Crystal record: TaNbGe (I4mm)

TaNbGe was built from TaNbSn (I4mm) by replacing Sn by Ge.

How was it computed?
r2SCAN: meta-GGA DFT, gave the structure
PBEsol: plane-wave DFT, relaxed for itself

Computing times, on virtual CPUs of a shared Intel Xeon server
Method | k-points | One run
r2SCAN | 12×12×12 | 82 s on 1 CPU
PBEsol | 12×12×12 | 58 s on 1 CPU
r2SCAN+SOC | 12×12×12 | 3.1 min on 1 CPU
HSE06 | 10×10×10 | 60 s on 4 CPUs
HSE12s | 10×10×10 | 96 s on 4 CPUs
One run is the wall time to compute the 3-atom cell from scratch, at fixed geometry with those k-points, plus any analysis of its bands, orbitals and charges, which differs between methods.

The plasma energy is the unscreened one, from the bands' slopes on the Fermi surface, which was sampled on a fine grid of its own, and not on the k-mesh. It is not the plasmon's energy, which is shifted by transitions between bands. Among metals that have been measured, Drude fits to optical data mostly come within 10% of such values for simple and noble metals. They are up to about 40% lower for transition metals and their compounds, and lower still for strongly correlated ones. The mean over directions is a root mean square. Spin-orbit coupling can matter with Ta: in tests on metals with 5d elements, it lowered the plasma energy by 5% typically and 17% at most. The resistivity is only the part that phonons cause in a perfect, ordered crystal, by the Boltzmann equation with harmonic phonons and no thermal expansion. In tests, half of 74 compounds measured 1.1 to 2 times r2SCAN's value, or 1.2 to 2.1 times PBEsol's, in part from their defects. A quarter measured more, carbides often several times as much, and a few about a third less than was computed. Spin-orbit coupling is left out, and can matter with Ta: in tests with Ta, W, Re, Ir and Pt, leaving it out put the resistivity 4 to 36% low. The mean over directions is the inverse of the mean conductivity, and is near a polycrystal's value.

Where are the atoms?
The crystal is tetragonal (I4mm). Its primitive cell in POSCAR format:
TaNbGe
1.0
0 -3.4301 0
-3.4301 0 0
1.715 -1.715 -4.3461
Nb Ge Ta
1 1 1
Direct
0.3396 0.6604 0.3208
0.6741 0.3259 0.6519
0.0091 0.9909 0.9817

What does the calculation predict?
Property | Method and value
Formation energy (eV/atom) | r2SCAN gives −0.243, PBEsol gives −0.263
Volume per atom (Å³) | r2SCAN gives 17.04, PBEsol gives 16.72
Resistivity from phonons at 300 K (mean over directions), in μΩ cm | r2SCAN gives 24.0, PBEsol gives 22.7
Drude plasma energy (mean over directions), in eV | r2SCAN gives 4.68, PBEsol gives 4.73

It has no band gap in r2SCAN, and the states at the Fermi level are mainly Nb d and Ta d. It has none in HSE06 or HSE12s either.

What is known of its stability?
At 0 K, r2SCAN finds no imaginary vibration in a supercell of 192 atoms.